Relaxed structures: AgBr

In AgBr, a fraction x of the Ag atoms was replaced by Na. Every composition used one cell of 8 atoms with 4 of these sites, and the atoms and the lattice relaxed.

AgBr (Fm-3m), relaxed in r2SCAN+D3(BJ) (GPAW):
{"group": "Fm-3m", "cell": {"a": 5.746}, "sites": [["Ag", "4a", 0, 0, 0], ["Br", "4b", 0, 0, 0.5]]}

NaAgBr2 (P4/mmm), relaxed in PBE (GPAW):
{"group": "P4/mmm", "cell": {"a": 4.188, "c": 5.913}, "sites": [["Ag", "1d", 0.5, 0.5, 0.5], ["Br", "1b", 0, 0, 0.5], ["Br", "1c", 0.5, 0.5, 0], ["Na", "1a", 0, 0, 0]]}

NaAgBr2 (P4/mmm), relaxed in r2SCAN+D3(BJ) (GPAW):
{"group": "P4/mmm", "cell": {"a": 4.104, "c": 5.801}, "sites": [["Ag", "1d", 0.5, 0.5, 0.5], ["Br", "1b", 0, 0, 0.5], ["Br", "1c", 0.5, 0.5, 0], ["Na", "1a", 0, 0, 0]]}

Na3AgBr4 (Pm-3m), relaxed in PBEsol (VASP):
{"group": "Pm-3m", "cell": {"a": 5.833}, "sites": [["Ag", "1b", 0.5, 0.5, 0.5], ["Br", "1a", 0, 0, 0], ["Br", "3c", 0, 0.5, 0.5], ["Na", "3d", 0, 0, 0.5]]}

Na3AgBr4 (Pm-3m), relaxed in PBE (GPAW):
{"group": "Pm-3m", "cell": {"a": 5.97}, "sites": [["Ag", "1b", 0.5, 0.5, 0.5], ["Br", "1a", 0, 0, 0], ["Br", "3c", 0, 0.5, 0.5], ["Na", "3d", 0, 0, 0.5]]}

Na3AgBr4 (Pm-3m), relaxed in r2SCAN+D3(BJ) (GPAW):
{"group": "Pm-3m", "cell": {"a": 5.843}, "sites": [["Ag", "1b", 0.5, 0.5, 0.5], ["Br", "1a", 0, 0, 0], ["Br", "3c", 0, 0.5, 0.5], ["Na", "3d", 0, 0, 0.5]]}
